BiGa3Se2Te4 (R3m)

BiGa3Se2Te4 was derived from BiSb3Se2Te4 (R3m; itself made from BiSb3Te6 by substitution) by replacing Sb by Ga.

We optimised the atoms and lattice with plane-wave rev-vdW-DF2 in VASP, keeping the symmetry.

Computing times, on virtual CPUs of a shared server
Method | k-points | One run
rev-vdW-DF2 (VASP) | 9×9×9 | 3.4 min on 16 CPUs
One run is the wall time to compute the 10-atom cell from scratch, at fixed geometry with those k-points, plus any analysis of its bands, orbitals and charges, which differs between methods.

A machine-learned potential finds that this structure, once disturbed, distorts and gains at least 26 meV per atom. The density of states is a broadened average over interpolated bands, and can be 20% or more from the value at the Fermi level itself.

The crystal is trigonal (R3m). Its primitive cell in JSON:
{"lattice_angstrom": [[-4.051, 0.0, 0.0], [2.0255, -3.5082, 0.0], [0.0, 2.3388, 18.8806]], "species": ["Se", "Se", "Ga", "Ga", "Ga", "Te", "Te", "Te", "Te", "Bi"], "fractional": [[0.6122, 0.2243, 0.8364], [0.4951, 0.9903, 0.4854], [0.6991, 0.3981, 0.0972], [0.3001, 0.6003, 0.9004], [0.7996, 0.5992, 0.3987], [0.1077, 0.2155, 0.3232], [0.8978, 0.7956, 0.6934], [0.3911, 0.7822, 0.1734], [0.9998, 0.9995, 0.9993], [0.1975, 0.395, 0.5926]]}

Formation energy (eV/atom): rev-vdW-DF2 gives −0.231
Volume per atom (Å³): rev-vdW-DF2 gives 26.83
Density of states at E_F (states/eV per atom): rev-vdW-DF2 gives 0.31

It has no band gap in rev-vdW-DF2.